Crystal record: KFeO3 (R-3)

This crystal was modelled from LiFeO3 (R-3) by replacing Li by K.

r2SCAN: meta-GGA DFT (VASP), gave the structure
HSE06: hybrid DFT (VASP), relaxed for itself
PBEsol: plane-wave DFT (VASP), relaxed for itself
MACE-MPA-0+D3(BJ): machine-learned potential, relaxed for itself

Computing times, on virtual CPUs of a shared Intel Xeon server
Method | k-points | One run
r2SCAN (VASP) | 6×6×6 | not given
PBEsol (VASP) | 6×6×6 | not given
LAK (VASP) | 6×6×6 | not given
HSE06 (VASP) | 3×3×3 | not given
HSE12 (VASP) | 3×3×3 | not given
MACE-MPA-0+D3(BJ) | n/a | under 1 s on 1 CPU
PBEsol+DMFT (w2dynamics) | 8×8×8 | 20 min on 8 CPUs
One run is the wall time to compute the 10-atom cell from scratch, at fixed geometry with those k-points, plus any analysis of its bands, orbitals and charges, which differs between methods. Semilocal runs correct the energies, forces and stresses of HSE06 (VASP) and HSE12 (VASP) for a coarse k-mesh, and a single run's time leaves them out. DMFT's k-points and times are for primitive cells, which can have fewer atoms, and one run covers its bands and all the iterations of its loop.

The cell's proportions changed by 24% as it relaxed. The HSE06 k-mesh is coarse, which can put its gap about 0.05 eV off. Bulk KFeO3 was computed with one antiparallel order, which can lower its symmetry. At its relaxed geometry under PBEsol, the parallel order ends about 240 meV per magnetic atom higher, and no other order was tried.

data_KFeO3
_symmetry_space_group_name_H-M 'R-3'
_symmetry_Int_Tables_number 148
_cell_length_a 5.045
_cell_length_b 5.045
_cell_length_c 17.859
_cell_angle_alpha 90
_cell_angle_beta 90
_cell_angle_gamma 120
loop_
_atom_site_label
_atom_site_fract_x
_atom_site_fract_y
_atom_site_fract_z
K1 0 0 0.1407
O1 0.597 0.002 0.0584
Fe1 0 0 0.3346

K has 3 O at 2.51 Å; Fe has 6 O at 1.85 to 1.86 Å.

Property | r2SCAN | HSE06 | PBEsol | MACE-MPA-0+D3(BJ)
Band gap (eV) | 1.41 | 2.31 | 0.69 | n/a
Formation energy (eV/atom) | −1.453 | −1.135 | −1.373 | n/a
Volume per atom (Å³) | 13.12 | 13.36 | 12.96 | 14.27
Bulk modulus (GPa) | n/a | n/a | n/a | 51
Harmonic-mean electron mass (m_e) | 5.017 | n/a | n/a | n/a

In r2SCAN the gap is indirect; the valence edge is mainly O p; the conduction edge is mainly Fe d and O p. LAK in the program VASP disagrees on the harmonic-mean electron mass, giving 3.401 m_e. Dynamical mean-field theory (PBEsol+DMFT in w2dynamics; U = 7.2 eV and J = 0.82 eV on Fe d; a static U of 8 eV on O p) describes the paramagnet at 600 K. Such results depend on U and J, and a gap is typically 0.6 eV off. The paramagnet is an insulator, whose states are 31% Fe d just below the gap and 83% just above. It has a gap of about 1.1 eV and unscreened d moments of up to 2.8 μB.

At 0 K, MACE-MPA-0+D3(BJ) finds no imaginary vibration in a supercell of 80 atoms.